Relaxed structures: Mg3AsBi

Hydrostatic pressure was applied to Mg3AsBi. The atoms and the lattice relaxed at each pressure.

Mg3AsBi (Cmme), at 1 GPa, relaxed in PBE (VASP):
{"group": "Cmme", "cell": {"a": 8.306, "b": 9.878, "c": 6.482}, "sites": [["As", "4c", 0, 0, 0], ["Bi", "4f", 0.25, 0.25, 0.5], ["Mg", "4g", 0, 0.25, 0.1502], ["Mg", "8l", 0.25, 0, 0.2541]]}

Mg3AsBi (Cmme), at 2 GPa, relaxed in PBE (VASP):
{"group": "Cmme", "cell": {"a": 8.208, "b": 9.849, "c": 6.425}, "sites": [["As", "4c", 0, 0, 0], ["Bi", "4f", 0.25, 0.25, 0.5], ["Mg", "4g", 0, 0.25, 0.1454], ["Mg", "8l", 0.25, 0, 0.2555]]}

Mg3AsBi (Cmme), at 4 GPa, relaxed in PBE (VASP):
{"group": "Cmme", "cell": {"a": 7.603, "b": 10.259, "c": 6.27}, "sites": [["As", "4c", 0, 0, 0], ["Bi", "4f", 0.25, 0.25, 0.5], ["Mg", "4g", 0, 0.25, 0.0734], ["Mg", "8l", 0.25, 0, 0.2689]]}
